Computed properties of Mn7P4 (P-6m2)

The starting structure is a calculated one from the Alexandria database (agm002232652).

Method
r2SCAN: meta-GGA DFT (VASP), gave the structure
PBEsol: plane-wave DFT (VASP), relaxed for itself
PET-OMat-S: machine-learned potential, relaxed for itself
OFR2: meta-GGA DFT (VASP), at the r2SCAN geometry

Computing times, on virtual CPUs of a shared AMD EPYC server
Method | k-points | One run
r2SCAN (VASP) | 5×5×10 | not given
r2SCAN (GPAW) | 5×5×10 | 7.5 min on 8 CPUs
PBEsol (VASP) | 5×5×10 | not given
OFR2 (VASP) | 5×5×10 | not given
PET-OMat-S | n/a | under 1 s on 1 CPU
PBEsol+DMFT (w2dynamics) | 10×6×6 | not given
One run is the wall time to compute the 11-atom cell from scratch, at fixed geometry with those k-points, plus any analysis of its bands, orbitals and charges, which differs between methods. DMFT's k-points and times are for primitive cells, which can have fewer atoms, and one run covers its bands and all the iterations of its loop.

r2SCAN tends to overstate a metal's moments. The formation energy's elemental references include antiferromagnetic fcc Mn and orthorhombic P. OFR2 is an orbital-free form of r2SCAN, made for metals, which takes the density's Laplacian in place of the kinetic energy density. The density of states is a broadened average over interpolated bands, and can be 20% or more from the value at the Fermi level itself. The spins were started parallel, and another order may lie lower.

Structure
The crystal is hexagonal, P-6m2 (No. 187), with a = 6.963 Å, c = 3.300 Å. Its sites are P 1a (0, 0, 0), 3k (0.0137, 0.5069, 1/2); Mn 1e (2/3, 1/3, 0), 3j (0.2001, 0.4003, 0), 3k (0.2650, 0.1325, 1/2).

Stability
At 0 K, PET-OMat-S finds no imaginary vibration in a supercell of 22 atoms.

Properties
Property | r2SCAN | PBEsol | PET-OMat-S | OFR2
Formation energy (eV/atom) | −0.531 | −0.586 | −0.567 | n/a
Spin moment per atom (μB) | 1.72 | 1.07 | n/a | 1.46
Volume per atom (Å³) | 12.60 | 11.44 | 11.92 | n/a
Bulk modulus (GPa) | n/a | n/a | 156 | n/a
Density of states within 0.4 eV of E_F (states/eV per atom) | 0.51 | 0.83 | n/a | 0.69

It has no band gap in r2SCAN, and the states at the Fermi level are mainly Mn d. Dynamical mean-field theory (PBEsol+DMFT in w2dynamics; U = 6 eV and J = 0.76 eV on Mn d; a static U of 2 eV on P p) describes the paramagnet at 600 K. Such results depend on U and J, and some true Mott insulators stay metals. The paramagnet is a bad metal, in which d electrons of Mn scatter too strongly to form quasiparticles, so it has no mass enhancement. It has unscreened d moments of up to 3.7 μB.